Computed properties of C2As4O4Se3 (C2/c)

This crystal was built from C2N4O4S3 (C2/c) by replacing S by Se, then replacing N by As.

Method
Structure relaxed by r2SCAN+D3(BJ) in our DFT code. Relaxed separately: the hybrid HSE06+D3 (VASP) and rVV10 (our DFT code).

Computing times, on virtual CPUs of a shared AMD EPYC server
Method | k-points | One run
r2SCAN+D3(BJ) (our DFT code) | 3×3×3 | 59 s on 2 CPUs
r2SCAN+D3(BJ) (VASP) | 3×3×3 | not given
rVV10 (our DFT code) | 3×3×3 | 58 s on 2 CPUs
r2SCAN+D4 (our DFT code) | 3×3×3 | 34 s on 2 CPUs
HSE06+D3 (VASP) | 2×2×2 | not given
r2SCANh (VASP) | 2×2×2 | not given
One run is the wall time to compute the 26-atom cell from scratch, at fixed geometry with those k-points, plus any analysis of its bands, orbitals and charges, which differs between methods. Semilocal runs correct the energies, forces and stresses of HSE06+D3 (VASP) for a coarse k-mesh, and a single run's time leaves them out.

An atom moved by 1.0 Å as the cell relaxed, so its bonds may not be those that it was built with. The cell's proportions changed by 88% as it relaxed. The formation energy's elemental references include diamond-cubic C. HSE06+D3 (VASP): In tests on layered crystals, this functional mostly had a layer's own lattice within 1%, but put the layers 2 to 3% too far apart. The HSE06+D3 k-mesh is coarse, which can put its gap about 0.05 eV off.

Properties
Property | r2SCAN+D3(BJ) | HSE06+D3 | rVV10
Band gap (eV) | 0.88 | 1.57 | 0.35
Formation energy (eV/atom) | −0.166 | n/a | −0.150
Volume per atom (Å³) | 20.69 | 21.78 | 21.13
Harmonic-mean electron mass (m_e) | 1.425 | 1.669 | 1.447
Harmonic-mean hole mass (m_e) | 1.13 | 1.28 | 1.04

In r2SCAN+D3(BJ) the gap is direct; the valence edge is mainly Se p and As p.

Stability
At 0 K, rVV10 finds it unstable, with imaginary vibration at the zone centre (down to 41i cm⁻¹).

Structure
data_C2As4O4Se3
_symmetry_space_group_name_H-M 'C2/c'
_symmetry_Int_Tables_number 15
_cell_length_a 14.746
_cell_length_b 9.996
_cell_length_c 8.634
_cell_angle_alpha 90
_cell_angle_beta 122.3
_cell_angle_gamma 90
loop_
_atom_site_label
_atom_site_fract_x
_atom_site_fract_y
_atom_site_fract_z
C1 0.0438 0.2994 0.2446
As1 0.0848 0.0407 0.6284
As2 0.0805 0.4656 0.1693
O1 0.3045 0.0384 0.2151
O2 0.4605 0.0663 0.0661
Se1 0.1506 0.1754 0.2757
Se2 0 0.1635 0.75